Relaxed structures: LaLuAl2O6

Biaxial strain was applied to LaLuAl2O6 in the (001) plane. Positive strain is tensile. The atoms and the rest of the lattice relaxed, so that the only stress is the imposed one.

LaLuAl2O6 (I-42m), -1.5% biaxial strain in the (001) plane, relaxed in PBE (VASP):
{"group": "I-42m", "cell": {"a": 5.213, "c": 7.651}, "sites": [["Al", "4d", 0, 0.5, 0.25], ["La", "2b", 0, 0, 0.5], ["Lu", "2a", 0, 0, 0], ["O", "4c", 0, 0.5, 0], ["O", "8i", 0.1935, 0.1935, 0.7676]]}

LaLuAl2O6 (I-42m), -0.75% biaxial strain in the (001) plane, relaxed in PBE (VASP):
{"group": "I-42m", "cell": {"a": 5.253, "c": 7.606}, "sites": [["Al", "4d", 0, 0.5, 0.25], ["La", "2b", 0, 0, 0.5], ["Lu", "2a", 0, 0, 0], ["O", "4c", 0, 0.5, 0], ["O", "8i", 0.1936, 0.1936, 0.7674]]}

LaLuAl2O6 (I-42m), +0.75% biaxial strain in the (001) plane, relaxed in PBE (VASP):
{"group": "I-42m", "cell": {"a": 5.333, "c": 7.521}, "sites": [["Al", "4d", 0, 0.5, 0.25], ["La", "2b", 0, 0, 0.5], ["Lu", "2a", 0, 0, 0], ["O", "4c", 0, 0.5, 0], ["O", "8i", 0.1935, 0.1935, 0.767]]}

LaLuAl2O6 (I-42m), +1.5% biaxial strain in the (001) plane, relaxed in PBE (VASP):
{"group": "I-42m", "cell": {"a": 5.372, "c": 7.482}, "sites": [["Al", "4d", 0, 0.5, 0.25], ["La", "2b", 0, 0, 0.5], ["Lu", "2a", 0, 0, 0], ["O", "4c", 0, 0.5, 0], ["O", "8i", 0.1933, 0.1933, 0.7669]]}

LaLuAl2O6 (I-42m), +1.5% biaxial strain in the (001) plane, other dimensions held, relaxed in PBE (VASP):
{"group": "I-42m", "cell": {"a": 5.372, "c": 7.563}, "sites": [["Al", "4d", 0, 0.5, 0.25], ["La", "2b", 0, 0, 0.5], ["Lu", "2a", 0, 0, 0], ["O", "4c", 0, 0.5, 0], ["O", "8i", 0.1926, 0.1926, 0.7671]]}
